Monoclinic TaTi3Si2Ge2 from first principles

This crystal was modelled from ZrTi3Si2Ge2 (Pm; itself made from TiSi by substitution) by replacing Zr by Ta.

Method
Structure relaxed by r2SCAN in our DFT code. Relaxed separately: PBEsol (our DFT code).

Computing times, on virtual CPUs of a shared Intel Xeon server
Method | k-points | One run
r2SCAN (our DFT code) | 8×10×6 | 1.9 min on 2 CPUs
PBEsol (our DFT code) | 8×10×6 | 3.1 min on 1 CPU
rMS-RPBEl (VASP) | 8×10×6 | not given
r2SCAN+D3(BJ) (our DFT code) | 8×10×6 | 2.7 min on 1 CPU
HSE06 (our DFT code) | 7×8×5 | 3 min on 4 CPUs
One run is the wall time to compute the 8-atom cell from scratch, at fixed geometry with those k-points, plus any analysis of its bands, orbitals and charges, which differs between methods.

The resistivity is only the part that phonons cause in a perfect, ordered crystal, by the Boltzmann equation with harmonic phonons and no thermal expansion. In tests, half of 74 compounds measured 1.1 to 2 times r2SCAN's value, or 1.2 to 2.1 times PBEsol's, in part from their defects. A quarter measured more, carbides often several times as much, and a few about a third less than was computed. Spin-orbit coupling is left out, and can matter with Ta: in tests with Ta, W, Re, Ir and Pt, leaving it out put the resistivity 4 to 36% low. The mean over directions is the inverse of the mean conductivity, and is near a polycrystal's value.

Structure
data_TaTi3Si2Ge2
_symmetry_space_group_name_H-M 'Pm'
_symmetry_Int_Tables_number 6
_cell_length_a 5.061
_cell_length_b 3.653
_cell_length_c 7.131
_cell_angle_alpha 90
_cell_angle_beta 110.59
_cell_angle_gamma 90
loop_
_atom_site_label
_atom_site_fract_x
_atom_site_fract_y
_atom_site_fract_z
Si1 0.3177 0 0.7926
Si2 0.0748 0.5 0.2032
Ti1 0.9939 0.5 0.5735
Ti2 0.4772 0.5 0.0682
Ti3 0.9245 0 0.9332
Ge1 0.8143 0 0.2913
Ge2 0.5898 0.5 0.7132
Ta1 0.4018 0 0.4248

Properties
Property | r2SCAN | PBEsol
Formation energy (eV/atom) | −0.590 | −0.642
Volume per atom (Å³) | 15.43 | 15.17
Resistivity from phonons at 300 K (mean over directions), in μΩ cm | 35.4 | 31.9
Bulk modulus (GPa) | n/a | 158

It has no band gap in r2SCAN, and the states at the Fermi level are mainly Ti d. It has none in HSE06 either.

Stability
At 0 K, r2SCAN finds no imaginary vibration in a supercell of 128 atoms.